Relaxed structures: B5N3P2

In B5N3P2, every P atom was replaced by As or Sb. Each began in the structure of B5N3P2, and the atoms and the lattice relaxed within its symmetry.

B5N3P2 (Imm2), relaxed in LDA (Quantum ESPRESSO):
{"group": "Imm2", "cell": {"a": 2.795, "b": 14.254, "c": 3.905}, "sites": [["B", "2b", 0, 0.5, 0.9828], ["B", "4d", 0, 0.0841, 0.9693], ["B", "4d", 0, 0.3196, 0.0527], ["N", "2a", 0, 0, 0.2364], ["N", "4d", 0, 0.4151, 0.2414], ["P", "4d", 0, 0.196, 0.2519]]}

B5N3As2 (Imm2), relaxed in LDA (Quantum ESPRESSO):
{"group": "Imm2", "cell": {"a": 2.867, "b": 14.759, "c": 3.976}, "sites": [["As", "4d", 0, 0.1939, 0.7526], ["B", "2b", 0, 0.5, 0.0192], ["B", "4d", 0, 0.0793, 0.0362], ["B", "4d", 0, 0.3245, 0.9319], ["N", "2a", 0, 0, 0.7677], ["N", "4d", 0, 0.4183, 0.7608]]}

B5N3Sb2 (Imm2), unstable to distortion according to a learned potential, relaxed in LDA (Quantum ESPRESSO):
{"group": "Imm2", "cell": {"a": 2.742, "b": 20.49, "c": 3.704}, "sites": [["B", "2b", 0, 0.5, 0.0204], ["B", "4d", 0, 0.0581, 0.0253], ["B", "4d", 0, 0.3705, 0.8639], ["N", "2a", 0, 0, 0.7571], ["N", "4d", 0, 0.4413, 0.7567], ["Sb", "4d", 0, 0.1735, 0.8404]]}

B5N3As2 (Imm2), held on the lattice of B5N3P2, relaxed in LDA (Quantum ESPRESSO):
{"group": "Imm2", "cell": {"a": 2.796, "b": 14.253, "c": 3.905}, "sites": [["As", "4d", 0, 0.3059, 0.7548], ["B", "2a", 0, 0, 0.0222], ["B", "4d", 0, 0.1758, 0.9303], ["B", "4d", 0, 0.4207, 0.0389], ["N", "2b", 0, 0.5, 0.7631], ["N", "4d", 0, 0.0815, 0.7583]]}
